Tetragonal Ru2CuAl from first principles

Ru2CuAl was modelled from Ag2CuAl (P4mm) by replacing Ag by Ru.

Structure relaxed by r2SCAN in our DFT code. Relaxed separately: the hybrid HSE06 (our DFT code).

Computing times, on virtual CPUs of a shared AMD EPYC server
Method | k-points | One run
r2SCAN (our DFT code) | 12×12×6 | 43 s on 1 CPU
r2SCAN+rVV10 (VASP) | 12×12×6 | not given
MS-B86bl (VASP) | 12×12×6 | not given
HSE06 (our DFT code) | 10×10×5 | 60 s on 2 CPUs
HISS (our DFT code) | 10×10×5 | 81 s on 2 CPUs
One run is the wall time to compute the 4-atom cell from scratch, at fixed geometry with those k-points, plus any analysis of its bands, orbitals and charges, which differs between methods.

The plasma energy is the unscreened one, from the bands' slopes on the Fermi surface, which was sampled on a fine grid of its own, and not on the k-mesh. It is not the plasmon's energy, which is shifted by transitions between bands. Among metals that have been measured, Drude fits to optical data mostly come within 10% of such values for simple and noble metals. They are up to about 40% lower for transition metals and their compounds, and lower still for strongly correlated ones. The mean over directions is a root mean square. The resistivity is only the part that phonons cause in a perfect, ordered crystal, by the Boltzmann equation with harmonic phonons and no thermal expansion. In tests, half of 74 compounds measured 1.1 to 2 times r2SCAN's value, or 1.2 to 2.1 times PBEsol's, in part from their defects. A quarter measured more, carbides often several times as much, and a few about a third less than was computed. The mean over directions is the inverse of the mean conductivity, and is near a polycrystal's value. HSE06 tends to make a metal's bands too wide and its moments too large, so a GGA is often nearer to measurement.

data_Ru2CuAl
_symmetry_space_group_name_H-M 'P4mm'
_symmetry_Int_Tables_number 99
_cell_length_a 2.858
_cell_length_b 2.858
_cell_length_c 6.361
_cell_angle_alpha 90
_cell_angle_beta 90
_cell_angle_gamma 90
loop_
_atom_site_label
_atom_site_fract_x
_atom_site_fract_y
_atom_site_fract_z
Al1 0.5 0.5 0.7591
Cu1 0 0 0.5361
Ru1 0 0 0.0165
Ru2 0.5 0.5 0.2723

Property | r2SCAN | HSE06
Formation energy (eV/atom) | −0.194 | −0.221
Volume per atom (Å³) | 12.99 | 12.89
Resistivity from phonons at 300 K (mean over directions), in μΩ cm | 42.2 | n/a
Drude plasma energy (mean over directions), in eV | 3.04 | n/a

It has no band gap in r2SCAN, and the states at the Fermi level are mainly Ru d. It has none in HSE06 or HISS either.

At 0 K, r2SCAN finds no imaginary vibration in a supercell of 128 atoms.